Relaxed structures: Sn3ZnS4

In Sn3ZnS4, every Zn atom was replaced by Mg or Cd. Each began in the structure of Sn3ZnS4, and the atoms and the lattice relaxed within its symmetry.

Sn3ZnS4 (Pm-3m), unstable to distortion according to a learned potential, relaxed in r2SCAN (VASP):
{"group": "Pm-3m", "cell": {"a": 5.639}, "sites": [["S", "1b", 0.5, 0.5, 0.5], ["S", "3d", 0, 0, 0.5], ["Sn", "3c", 0, 0.5, 0.5], ["Zn", "1a", 0, 0, 0]]}

Sn3ZnS4 (Pm-3m), unstable to distortion according to a learned potential, relaxed in LDA (CP2K):
{"group": "Pm-3m", "cell": {"a": 5.54}, "sites": [["S", "1b", 0.5, 0.5, 0.5], ["S", "3d", 0, 0, 0.5], ["Sn", "3c", 0, 0.5, 0.5], ["Zn", "1a", 0, 0, 0]]}

Sn3MgS4 (Pm-3m), unstable to distortion according to a learned potential, relaxed in r2SCAN (VASP):
{"group": "Pm-3m", "cell": {"a": 5.683}, "sites": [["Mg", "1a", 0, 0, 0], ["S", "1b", 0.5, 0.5, 0.5], ["S", "3d", 0, 0, 0.5], ["Sn", "3c", 0, 0.5, 0.5]]}

Sn3MgS4 (Pm-3m), unstable to distortion according to a learned potential, relaxed in LDA (CP2K):
{"group": "Pm-3m", "cell": {"a": 5.595}, "sites": [["Mg", "1a", 0, 0, 0], ["S", "1b", 0.5, 0.5, 0.5], ["S", "3d", 0, 0, 0.5], ["Sn", "3c", 0, 0.5, 0.5]]}

Sn3CdS4 (Pm-3m), unstable to distortion according to a learned potential, relaxed in r2SCAN (VASP):
{"group": "Pm-3m", "cell": {"a": 5.712}, "sites": [["Cd", "1a", 0, 0, 0], ["S", "1b", 0.5, 0.5, 0.5], ["S", "3d", 0, 0, 0.5], ["Sn", "3c", 0, 0.5, 0.5]]}

Sn3CdS4 (Pm-3m), held on the lattice of Sn3ZnS4, relaxed in PBEsol (VASP):
{"group": "Pm-3m", "cell": {"a": 5.589}, "sites": [["Cd", "1a", 0, 0, 0], ["S", "1b", 0.5, 0.5, 0.5], ["S", "3d", 0, 0, 0.5], ["Sn", "3c", 0, 0.5, 0.5]]}

Sn3CdS4 (Pm-3m), held on the lattice of Sn3ZnS4, relaxed in r2SCAN (VASP):
{"group": "Pm-3m", "cell": {"a": 5.639}, "sites": [["Cd", "1a", 0, 0, 0], ["S", "1b", 0.5, 0.5, 0.5], ["S", "3d", 0, 0, 0.5], ["Sn", "3c", 0, 0.5, 0.5]]}

Sn3CdS4 (Pm-3m), held on the lattice of Sn3ZnS4, relaxed in LDA (CP2K):
{"group": "Pm-3m", "cell": {"a": 5.54}, "sites": [["Cd", "1a", 0, 0, 0], ["S", "1b", 0.5, 0.5, 0.5], ["S", "3d", 0, 0, 0.5], ["Sn", "3c", 0, 0.5, 0.5]]}
